Sr2CaMn4O8 (Cmmm)

The starting structure is that of Ba2EuCu4O8 (Cmmm), with Cu replaced by Mn, Eu replaced by Ca, and Ba replaced by Sr.

Method
VASP relaxed the atoms and the lattice in PBE+U, with PBE PAW potentials (O, Ca_pv, Mn_pv, Sr_sv), a 520 eV cutoff, Gaussian smearing of 0.05 eV, U = 3.9 eV on Mn d and 6×6×6 k-points along the computed cell's own vectors. r2SCAN was run once at that geometry, with no U, from the same starting spins. The spins are collinear and spin–orbit coupling is left out, so no moment has an orbital part. An atom's moment is the part within a sphere round it, so the atoms' moments needn't add up to the cell's. In a test, such moments on V to Ni lay typically 0.2 to 0.4 μB from measured ordered moments. In a test, a search of spin orders like the one below ended with antiparallel spins for three in four known antiferromagnets, and with parallel ones for seven in eight ferromagnets.

Computing times, on virtual CPUs of a shared Intel Xeon server
Method | k-points | Work | Runs | Total CPU time
PBE+U (VASP) | 6×6×6 | 1 cell of 15 atoms, relaxed | 5 | 4.9 h
r2SCAN (VASP) | 6×6×6 | 1 cell of 15 atoms, fixed geometry | 1 | 2.1 h
A total includes any relaxation, mostly from another method's geometry, and further runs for band edges, spin states, other properties or references, whose cells and meshes can differ.

A machine-learned potential finds that the relaxed structure, once disturbed, distorts and gains about 25 meV per atom or more. In a metal, r2SCAN tends to overstate moments. The PBE+U formation energy is against the pure elements, each relaxed by the same method but with no U on Mn. It includes the fitted corrections of Wang et al. (2021) that the Materials Project uses: −0.687 eV for each O and −1.668 eV for each Mn. In a test on known compounds, such values lay typically 0.05 eV per atom from measured enthalpies, and over 0.18 in one case of ten. It doesn't show whether the crystal is stable against other compounds.

Structure
The crystal is orthorhombic, Cmmm (No. 65), with a = 4.019 Å, b = 27.483 Å, c = 3.869 Å. These and the sites are of the conventional cell, and the computed one has 15 atoms.

Element | Site | Position | Spin moment in PBE+U (μB) | Spin moment in r2SCAN (μB)
O | 4i | 0, 0.1412, 0 | 0.03 | 0.09
O | 4i | 0, 0.4423, 0 | −0.01 | 0.04
O | 4i | 0, 0.2847, 0 | −0.01 | 0.04
O | 4j | 0, 0.0560, 1/2 | −0.01 | 0.05
Ca | 2c | 0, 1/2, 1/2 | 0.02 | 0.02
Mn | 4i | 0, 0.0646, 0 | 4.14 | 3.96
Mn | 4i | 0, 0.2115, 0 | 4.25 | 3.94
Sr | 4j | 0, 0.3726, 1/2 | 0.00 | 0.00

Results
Property | Method and value
Net spin moment of the 15-atom cell | PBE+U gives 17.66 μB, r2SCAN gives 17.06 μB
Formation energy | PBE+U gives −2.436 eV/atom
Volume | PBE+U gives 14.24 Å³ per atom

In PBE+U the state given has parallel spins, and no gap or one of under 0.1 eV. Its spins started with sizes of 5 μB on Mn. The crystal was first relaxed from a start with parallel spins, and two other patterns of signs were then tried at that geometry. The first state is the one given. The nearest other had antiparallel spins that cancel, and lay 8 meV per atom of Mn above it. So small a difference leaves the true order open. The relaxation kept the symmetry of the atoms and their starting spins. Any distortions of under 0.02 Å were then averaged out. r2SCAN reached another spin state than PBE+U did.